Ca2IrGaN (P4/mmm)

This crystal was modelled from Ca2IrInN (P4/mmm) by replacing In by Ga.

How was it computed?
The geometry is from r2SCAN (our DFT code, 500 eV cutoff) under symmetry constraints. Values from the hybrid HSE06 (our DFT code), PBEsol (our DFT code) and the hybrid HSE12+SOC (our DFT code) follow a separate relaxation.

Computing times, on virtual CPUs of a shared AMD EPYC server
Method | k-points | One run
r2SCAN (our DFT code) | 8×8×10 | 43 s on 1 CPU
r2SCAN (VASP) | 8×8×10 | not given
PBEsol (our DFT code) | 8×8×10 | 24 s on 1 CPU
r2SCAN+SOC (our DFT code) | 8×8×10 | 93 s on 1 CPU
HSE06 (our DFT code) | 7×7×8 | 50 s on 4 CPUs
HSE12+SOC (our DFT code) | 7×7×8 | 2 min on 12 CPUs
RPA@r2SCAN (VASP) | n/a | not given
One run is the wall time to compute the 5-atom cell from scratch, at fixed geometry with those k-points, plus any analysis of its bands, orbitals and charges, which differs between methods. The RPA's time for a cell covers about twenty starts of its program, on the primitive cell and several k-meshes, which count as one run.

HSE06 tends to make a metal's bands too wide and its moments too large, so a GGA is often nearer to measurement. HSE12+SOC tends to make a metal's bands too wide and its moments too large, so a GGA is often nearer to measurement. HSE12 is a refit of the screened hybrid HSE06, with more exact exchange. The density of states is a broadened average over interpolated bands, and can be 20% or more from the value at the Fermi level itself.

Where are the atoms?
The crystal is tetragonal (P4/mmm). Its primitive cell in extended XYZ format, in Å:
5
Lattice="5.0237 0 0 0 5.0237 0 0 0 3.7743" pbc="T T T"
N 0 0 1.887
Ca 0 2.512 1.887
Ca 2.512 0 1.887
Ga 2.512 2.512 0
Ir 0 0 0

What is known of its stability?
At 0 K, r2SCAN finds no imaginary vibration at the zone centre, though PBEsol finds a vibration that is very soft or unstable. The RPA's numerical error is about 5 meV per atom in a crystal with a clear gap and 15 in one without, or at times three times that, so it doesn't resolve smaller differences. In RPA@r2SCAN (VASP), at the r2SCAN geometry, this crystal's formation energy from the elements is −0.481 eV/atom.

What does the calculation predict?
Property | r2SCAN | HSE06 | PBEsol | HSE12+SOC
Formation energy (eV/atom) | −0.642 | −0.520 | −0.604 | n/a
Volume per atom (Å³) | 19.05 | 19.07 | 18.52 | 19.02
Bulk modulus (GPa) | n/a | 86 | 88 | n/a
Density of states at E_F (states/eV per atom) | 0.48 | 0.42 | 0.49 | 0.39
Shear modulus (GPa) | n/a | 45 | n/a | n/a
Debye temperature from elasticity (K) | n/a | 334 | n/a | n/a
Highest phonon at Γ (cm⁻¹) | 820 | n/a | 828 | 803

It has no band gap in r2SCAN, and the states at the Fermi level are mainly Ga p and Ir d. It has none in HSE06 or HSE12+SOC either.